Relaxed structures: InAlSb2

One point defect at a time was put into InAlSb2: Sb vacancy; Sb-on-Al antisite. The perfect cell has 32 atoms. Its lattice was held, and the atoms relaxed.

A neutral Sb vacancy in InAlSb2 (P-4m2), 32-atom cell, relaxed in r2SCAN (VASP):
{"group": "Fmm2", "cell": {"a": 18.002, "b": 18.002, "c": 12.725}, "sites": [["Al", "8c", 0, 0.1248, 0.6254], ["Al", "8c", 0, 0.1455, 0.1381], ["Al", "16e", 0.2474, 0.1216, 0.6213], ["In", "8d", 0.0898, 0, 0.8975], ["In", "8d", 0.1278, 0, 0.3781], ["In", "16e", 0.1276, 0.2463, 0.8689], ["Sb", "4a", 0, 0, 0.5075], ["Sb", "8b", 0.25, 0.25, 0.0084], ["Sb", "8c", 0, 0.2458, 0.499], ["Sb", "8d", 0.239, 0, 0.9993], ["Sb", "16e", 0.1235, 0.1178, 0.7435], ["Sb", "16e", 0.1272, 0.1237, 0.2396]]}

A neutral Sb vacancy in InAlSb2 (P-4m2), 32-atom cell, relaxed in PBEsol (VASP):
{"group": "Fmm2", "cell": {"a": 17.948, "b": 17.948, "c": 12.646}, "sites": [["Al", "8c", 0, 0.1247, 0.6269], ["Al", "8c", 0, 0.1411, 0.1312], ["Al", "16e", 0.247, 0.1213, 0.6218], ["In", "8d", 0.0892, 0, 0.9027], ["In", "8d", 0.1275, 0, 0.3768], ["In", "16e", 0.1273, 0.2467, 0.8682], ["Sb", "4a", 0, 0, 0.5077], ["Sb", "8b", 0.25, 0.25, 0.0084], ["Sb", "8c", 0, 0.2451, 0.4983], ["Sb", "8d", 0.2393, 0, 0.9986], ["Sb", "16e", 0.1233, 0.1164, 0.7461], ["Sb", "16e", 0.1268, 0.1235, 0.2385]]}

A neutral Sb-on-Al antisite in InAlSb2 (P-4m2), 32-atom cell, relaxed in r2SCAN (VASP):
{"group": "I-42m", "cell": {"a": 12.729, "c": 12.725}, "sites": [["Al", "2b", 0, 0, 0.5], ["Al", "4c", 0, 0.5, 0], ["Al", "8i", 0.2452, 0.2452, 0.5001], ["In", "16j", 0.001, 0.2535, 0.252], ["Sb", "2a", 0, 0, 0], ["Sb", "8i", 0.1226, 0.1226, 0.3821], ["Sb", "8i", 0.1379, 0.1379, 0.8731], ["Sb", "16j", 0.1243, 0.3751, 0.1148]]}

A neutral Sb-on-Al antisite in InAlSb2 (P-4m2), 32-atom cell, relaxed in PBEsol (VASP):
{"group": "I-42m", "cell": {"a": 12.691, "c": 12.646}, "sites": [["Al", "2b", 0, 0, 0.5], ["Al", "4c", 0, 0.5, 0], ["Al", "8i", 0.2452, 0.2452, 0.5004], ["In", "16j", 0.0011, 0.2533, 0.252], ["Sb", "2a", 0, 0, 0], ["Sb", "8i", 0.1228, 0.1228, 0.3818], ["Sb", "8i", 0.1374, 0.1374, 0.8734], ["Sb", "16j", 0.1244, 0.3751, 0.1152]]}
